Relaxed structures: KLuS2

The amount of Hf in strained KLuS2 was varied, by putting it in place of one Lu atom in cells of 36 and 16 atoms. In each cell the atoms and the lattice normal to the strained plane relaxed.

KLuS2 (C2/m), under -1.5% of biaxial strain in the (10-10) plane, relaxed in rev-vdW-DF2 (CP2K):
{"group": "C2/m", "cell": {"a": 6.88, "b": 3.85, "c": 7.462, "beta": 107.2}, "sites": [["K", "2a", 0, 0, 0], ["Lu", "2d", 0, 0.5, 0.5], ["S", "4i", 0.234, 0, 0.7029]]}

Hf substituting for Lu in KLuS2 (C2/m), under -1.5% of biaxial strain in the (10-10) plane, 11.1% Hf, relaxed in PBEsol (our DFT code):
{"group": "C2/m", "cell": {"a": 14.445, "b": 11.551, "c": 11.465, "beta": 119.17}, "sites": [["Hf", "2d", 0, 0.5, 0.5], ["K", "2b", 0, 0.5, 0], ["K", "4g", 0, 0.1662, 0], ["K", "4i", 0.1662, 0, 0.3332], ["K", "8j", 0.1685, 0.3318, 0.334], ["Lu", "4h", 0, 0.1671, 0.5], ["Lu", "4i", 0.1667, 0, 0.8334], ["Lu", "8j", 0.1661, 0.3336, 0.8331], ["S", "4i", 0.0174, 0.5, 0.7356], ["S", "4i", 0.1458, 0, 0.5882], ["S", "4i", 0.1884, 0, 0.0792], ["S", "8j", 0.0205, 0.1673, 0.7443], ["S", "8j", 0.142, 0.3397, 0.5847], ["S", "8j", 0.1874, 0.333, 0.0782]]}

Hf substituting for Lu in KLuS2 (C2/m), under -1.5% of biaxial strain in the (10-10) plane, 25% Hf, relaxed in PBEsol (our DFT code):
16
Lattice="0 7.7008 0 -0.0031 3.8504 -6.683 -7.1273 -3.8504 2.2248" pbc="T T T"
S -2.113 3.85 -4.456
S -2.133 7.701 -4.387
S -4.999 1.866 -3.309
K -0.002 1.925 -3.341
S -4.999 5.835 -3.309
K -0.002 5.776 -3.341
Hf -3.565 0 -2.229
Lu -3.565 3.85 -2.229
S -2.132 1.866 -1.149
S -2.132 5.835 -1.149
S -4.997 0 -0.071
K 0 0 0
S -5.017 3.85 -0.002
K 0 3.85 0
Lu -3.564 -1.925 1.112
Lu -3.564 1.925 1.112

Hf substituting for Lu in KLuS2 (C2/m), under -1.5% of biaxial strain in the (10-10) plane, 25% Hf, relaxed in rev-vdW-DF2 (CP2K):
16
Lattice="0 7.7008 0 -0.0117 3.8504 -6.7334 -7.1245 -3.8504 2.2324" pbc="T T T"
S -2.116 3.85 -4.494
S -2.135 7.701 -4.423
K -0.006 1.925 -3.367
K -0.006 5.776 -3.367
S -5.007 1.866 -3.339
S -5.007 5.835 -3.339
Hf -3.568 0 -2.25
Lu -3.568 3.85 -2.25
S -2.129 1.866 -1.161
S -2.129 5.835 -1.161
S -5.001 0 -0.078
K 0 0 0
S -5.021 3.85 -0.007
K 0 3.85 0
Lu -3.562 -1.925 1.116
Lu -3.562 1.925 1.116
